Crystal record: ScTlSSe (P-6m2)

ScTlSSe was built from YTlSSe (P-6m2) by replacing Y by Sc.

r2SCAN: meta-GGA DFT (our DFT code), gave the structure
HSE06: hybrid DFT (our DFT code), at the r2SCAN geometry
PBEsol: plane-wave DFT (our DFT code), relaxed for itself
SevenNet-l3i5: machine-learned potential, relaxed for itself

Computing times, on virtual CPUs of a shared AMD EPYC server
Method | k-points | One run
r2SCAN (our DFT code) | 7×7×2 | 42 s on 1 CPU
PBEsol (our DFT code) | 7×7×2 | 34 s on 1 CPU
r2SCAN+rVV10 (our DFT code) | 7×7×2 | 32 s on 1 CPU
MS-PBEl (VASP) | 7×7×2 | not given
B1WC (VASP) | 4×4×1 | not given
HSE06 (our DFT code) | 4×4×1 | 39 s on 1 CPU
SevenNet-l3i5 | n/a | under 1 s on 1 CPU
One run is the wall time to compute the 8-atom cell from scratch, at fixed geometry with those k-points, plus any analysis of its bands, orbitals and charges, which differs between methods.

Spin-orbit coupling is left out of the properties listed below, though the crystal holds Tl. The formation energy's elemental references include the S8 molecule.

The crystal is hexagonal (P-6m2). Its primitive cell in POSCAR format:
ScTlSSe
1.0
0 3.3467 1.9322
0 -3.3467 1.9322
15.2256 0 0
S Se Sc Tl
2 2 2 2
Direct
0.3333 0.6667 0.1518
0.3333 0.6667 0.8482
0 0 0.3434
0 0 0.6566
0.6667 0.3333 0.2418
0.6667 0.3333 0.7582
0 0 0
0.3333 0.6667 0.5

Sc has 3 S at 2.62 and 3 Se at 2.71 Å.

Property | Method and value
Band gap (eV) | r2SCAN gives 1.06, HSE06 gives 1.28, PBEsol gives 0.58
Formation energy (eV/atom) | r2SCAN gives −1.539, PBEsol gives −1.329, SevenNet-l3i5 gives −1.319
Volume per atom (Å³) | r2SCAN gives 24.61, PBEsol gives 23.50, SevenNet-l3i5 gives 25.09
Mean static permittivity | r2SCAN gives 27.5
Bulk modulus (GPa) | PBEsol gives 53, SevenNet-l3i5 gives 43
Harmonic-mean hole mass (m_e) | r2SCAN gives 0.31, PBEsol gives 0.27
Long-wavelength refractive index | r2SCAN gives 2.90

In r2SCAN the gap is indirect; the valence edge is mainly Se p and S p.

At 0 K, r2SCAN finds no imaginary vibration at the zone centre.